Relaxed structures: RbBrF2

Biaxial strain was applied to RbBrF2 in the (0001) plane. Positive strain is tensile. Indices refer to the conventional cell of the ordered crystal (R-3m). The atoms and the rest of the lattice relaxed, so that the only stress is the imposed one.

RbBrF2 (R-3m), relaxed in r2SCAN (our DFT code):
{"group": "R-3m", "cell": {"a": 4.617, "c": 17.564}, "sites": [["Br", "3b", 0, 0, 0.5], ["F", "6c", 0, 0, 0.3875], ["Rb", "3a", 0, 0, 0]]}

RbBrF2 (R-3m), relaxed in vdW-DF3-opt1 (Quantum ESPRESSO):
{"group": "R-3m", "cell": {"a": 4.506, "c": 17.853}, "sites": [["Br", "3b", 0, 0, 0.5], ["F", "6c", 0, 0, 0.3884], ["Rb", "3a", 0, 0, 0]]}

RbBrF2 (R-3m), relaxed in HISS (our DFT code):
{"group": "R-3m", "cell": {"a": 4.545, "c": 18.404}, "sites": [["Br", "3b", 0, 0, 0.5], ["F", "6c", 0, 0, 0.3942], ["Rb", "3a", 0, 0, 0]]}

RbBrF2 (R-3m), relaxed in vdW-DF-cx (SIESTA):
{"group": "R-3m", "cell": {"a": 4.443, "c": 18.215}, "sites": [["Br", "3b", 0, 0, 0.5], ["F", "6c", 0, 0, 0.3902], ["Rb", "3a", 0, 0, 0]]}

RbBrF2 (R-3m), -0.75% biaxial strain in the (0001) plane, relaxed in r2SCAN (our DFT code):
{"group": "R-3m", "cell": {"a": 4.582, "c": 17.747}, "sites": [["Br", "3b", 0, 0, 0.5], ["F", "6c", 0, 0, 0.3886], ["Rb", "3a", 0, 0, 0]]}

RbBrF2 (R-3m), -0.75% biaxial strain in the (0001) plane, relaxed in PBEsol (our DFT code):
{"group": "R-3m", "cell": {"a": 4.531, "c": 18.089}, "sites": [["Br", "3b", 0, 0, 0.5], ["F", "6c", 0, 0, 0.3907], ["Rb", "3a", 0, 0, 0]]}

RbBrF2 (R-3m), -0.75% biaxial strain in the (0001) plane, relaxed in vdW-DF3-opt1 (Quantum ESPRESSO):
{"group": "R-3m", "cell": {"a": 4.47, "c": 18.064}, "sites": [["Br", "3b", 0, 0, 0.5], ["F", "6c", 0, 0, 0.3897], ["Rb", "3a", 0, 0, 0]]}

RbBrF2 (R-3m), -0.75% biaxial strain in the (0001) plane, relaxed in r2SCAN+D3(BJ) (our DFT code):
{"group": "R-3m", "cell": {"a": 4.552, "c": 17.636}, "sites": [["Br", "3b", 0, 0, 0.5], ["F", "6c", 0, 0, 0.3881], ["Rb", "3a", 0, 0, 0]]}

RbBrF2 (R-3m), -0.75% biaxial strain in the (0001) plane, relaxed in HSE06 (our DFT code):
{"group": "R-3m", "cell": {"a": 4.563, "c": 18.473}, "sites": [["Br", "3b", 0, 0, 0.5], ["F", "6c", 0, 0, 0.3939], ["Rb", "3a", 0, 0, 0]]}

RbBrF2 (R-3m), -0.75% biaxial strain in the (0001) plane, relaxed in HISS (our DFT code):
{"group": "R-3m", "cell": {"a": 4.51, "c": 18.547}, "sites": [["Br", "3b", 0, 0, 0.5], ["F", "6c", 0, 0, 0.395], ["Rb", "3a", 0, 0, 0]]}

RbBrF2 (R-3m), -0.75% biaxial strain in the (0001) plane, relaxed in vdW-DF-cx (SIESTA):
{"group": "R-3m", "cell": {"a": 4.41, "c": 18.378}, "sites": [["Br", "3b", 0, 0, 0.5], ["F", "6c", 0, 0, 0.3911], ["Rb", "3a", 0, 0, 0]]}

RbBrF2 (R-3m), -1.5% biaxial strain in the (0001) plane, relaxed in r2SCAN (our DFT code):
{"group": "R-3m", "cell": {"a": 4.547, "c": 17.926}, "sites": [["Br", "3b", 0, 0, 0.5], ["F", "6c", 0, 0, 0.3897], ["Rb", "3a", 0, 0, 0]]}

RbBrF2 (R-3m), -1.5% biaxial strain in the (0001) plane, relaxed in PBEsol (our DFT code):
{"group": "R-3m", "cell": {"a": 4.497, "c": 18.241}, "sites": [["Br", "3b", 0, 0, 0.5], ["F", "6c", 0, 0, 0.3916], ["Rb", "3a", 0, 0, 0]]}

RbBrF2 (R-3m), -1.5% biaxial strain in the (0001) plane, relaxed in vdW-DF3-opt1 (Quantum ESPRESSO):
{"group": "R-3m", "cell": {"a": 4.437, "c": 18.246}, "sites": [["Br", "3b", 0, 0, 0.5], ["F", "6c", 0, 0, 0.3907], ["Rb", "3a", 0, 0, 0]]}

RbBrF2 (R-3m), -1.5% biaxial strain in the (0001) plane, relaxed in r2SCAN+D3(BJ) (our DFT code):
{"group": "R-3m", "cell": {"a": 4.518, "c": 17.829}, "sites": [["Br", "3b", 0, 0, 0.5], ["F", "6c", 0, 0, 0.3892], ["Rb", "3a", 0, 0, 0]]}

RbBrF2 (R-3m), -1.5% biaxial strain in the (0001) plane, relaxed in HSE06 (our DFT code):
{"group": "R-3m", "cell": {"a": 4.528, "c": 18.611}, "sites": [["Br", "3b", 0, 0, 0.5], ["F", "6c", 0, 0, 0.3946], ["Rb", "3a", 0, 0, 0]]}

RbBrF2 (R-3m), -1.5% biaxial strain in the (0001) plane, relaxed in HISS (our DFT code):
{"group": "R-3m", "cell": {"a": 4.476, "c": 18.684}, "sites": [["Br", "3b", 0, 0, 0.5], ["F", "6c", 0, 0, 0.3957], ["Rb", "3a", 0, 0, 0]]}

RbBrF2 (R-3m), -1.5% biaxial strain in the (0001) plane, relaxed in vdW-DF-cx (SIESTA):
{"group": "R-3m", "cell": {"a": 4.377, "c": 18.573}, "sites": [["Br", "3b", 0, 0, 0.5], ["F", "6c", 0, 0, 0.3922], ["Rb", "3a", 0, 0, 0]]}

RbBrF2 (R-3m), -2.25% biaxial strain in the (0001) plane, relaxed in r2SCAN (our DFT code):
{"group": "R-3m", "cell": {"a": 4.513, "c": 18.105}, "sites": [["Br", "3b", 0, 0, 0.5], ["F", "6c", 0, 0, 0.3907], ["Rb", "3a", 0, 0, 0]]}

RbBrF2 (R-3m), -2.25% biaxial strain in the (0001) plane, relaxed in PBEsol (our DFT code):
{"group": "R-3m", "cell": {"a": 4.463, "c": 18.394}, "sites": [["Br", "3b", 0, 0, 0.5], ["F", "6c", 0, 0, 0.3925], ["Rb", "3a", 0, 0, 0]]}

RbBrF2 (R-3m), -2.25% biaxial strain in the (0001) plane, relaxed in PBEsol+D3(BJ) (VASP):
{"group": "R-3m", "cell": {"a": 4.371, "c": 18.39}, "sites": [["Br", "3b", 0, 0, 0.5], ["F", "6c", 0, 0, 0.3926], ["Rb", "3a", 0, 0, 0]]}

RbBrF2 (R-3m), -2.25% biaxial strain in the (0001) plane, relaxed in vdW-DF3-opt1 (Quantum ESPRESSO):
{"group": "R-3m", "cell": {"a": 4.403, "c": 18.427}, "sites": [["Br", "3b", 0, 0, 0.5], ["F", "6c", 0, 0, 0.3918], ["Rb", "3a", 0, 0, 0]]}

RbBrF2 (R-3m), -2.25% biaxial strain in the (0001) plane, relaxed in r2SCAN+D3(BJ) (our DFT code):
{"group": "R-3m", "cell": {"a": 4.483, "c": 18.019}, "sites": [["Br", "3b", 0, 0, 0.5], ["F", "6c", 0, 0, 0.3904], ["Rb", "3a", 0, 0, 0]]}

RbBrF2 (R-3m), -2.25% biaxial strain in the (0001) plane, relaxed in HSE06 (our DFT code):
{"group": "R-3m", "cell": {"a": 4.494, "c": 18.746}, "sites": [["Br", "3b", 0, 0, 0.5], ["F", "6c", 0, 0, 0.3953], ["Rb", "3a", 0, 0, 0]]}

RbBrF2 (R-3m), -2.25% biaxial strain in the (0001) plane, relaxed in HISS (our DFT code):
{"group": "R-3m", "cell": {"a": 4.442, "c": 18.821}, "sites": [["Br", "3b", 0, 0, 0.5], ["F", "6c", 0, 0, 0.3965], ["Rb", "3a", 0, 0, 0]]}

RbBrF2 (R-3m), -2.25% biaxial strain in the (0001) plane, relaxed in vdW-DF-cx (SIESTA):
{"group": "R-3m", "cell": {"a": 4.344, "c": 18.737}, "sites": [["Br", "3b", 0, 0, 0.5], ["F", "6c", 0, 0, 0.3931], ["Rb", "3a", 0, 0, 0]]}

RbBrF2 (R-3m), -2.25% biaxial strain in the (0001) plane, other dimensions held, relaxed in r2SCAN (our DFT code):
{"group": "R-3m", "cell": {"a": 4.513, "c": 17.565}, "sites": [["Br", "3b", 0, 0, 0.5], ["F", "6c", 0, 0, 0.3878], ["Rb", "3a", 0, 0, 0]]}

RbBrF2 (R-3m), -2.25% biaxial strain in the (0001) plane, other dimensions held, relaxed in PBEsol (our DFT code):
{"group": "R-3m", "cell": {"a": 4.463, "c": 17.936}, "sites": [["Br", "3b", 0, 0, 0.5], ["F", "6c", 0, 0, 0.39], ["Rb", "3a", 0, 0, 0]]}

RbBrF2 (R-3m), -2.25% biaxial strain in the (0001) plane, other dimensions held, relaxed in vdW-DF3-opt1 (Quantum ESPRESSO):
{"group": "R-3m", "cell": {"a": 4.403, "c": 17.876}, "sites": [["Br", "3b", 0, 0, 0.5], ["F", "6c", 0, 0, 0.3889], ["Rb", "3a", 0, 0, 0]]}

RbBrF2 (R-3m), -2.25% biaxial strain in the (0001) plane, other dimensions held, relaxed in r2SCAN+D3(BJ) (our DFT code):
{"group": "R-3m", "cell": {"a": 4.483, "c": 17.444}, "sites": [["Br", "3b", 0, 0, 0.5], ["F", "6c", 0, 0, 0.3871], ["Rb", "3a", 0, 0, 0]]}

RbBrF2 (R-3m), -2.25% biaxial strain in the (0001) plane, other dimensions held, relaxed in HSE06 (our DFT code):
{"group": "R-3m", "cell": {"a": 4.494, "c": 18.333}, "sites": [["Br", "3b", 0, 0, 0.5], ["F", "6c", 0, 0, 0.3933], ["Rb", "3a", 0, 0, 0]]}

RbBrF2 (R-3m), -2.25% biaxial strain in the (0001) plane, other dimensions held, relaxed in HISS (our DFT code):
{"group": "R-3m", "cell": {"a": 4.442, "c": 18.41}, "sites": [["Br", "3b", 0, 0, 0.5], ["F", "6c", 0, 0, 0.3944], ["Rb", "3a", 0, 0, 0]]}

RbBrF2 (R-3m), -2.25% biaxial strain in the (0001) plane, other dimensions held, relaxed in vdW-DF-cx (SIESTA):
{"group": "R-3m", "cell": {"a": 4.344, "c": 18.211}, "sites": [["Br", "3b", 0, 0, 0.5], ["F", "6c", 0, 0, 0.3905], ["Rb", "3a", 0, 0, 0]]}
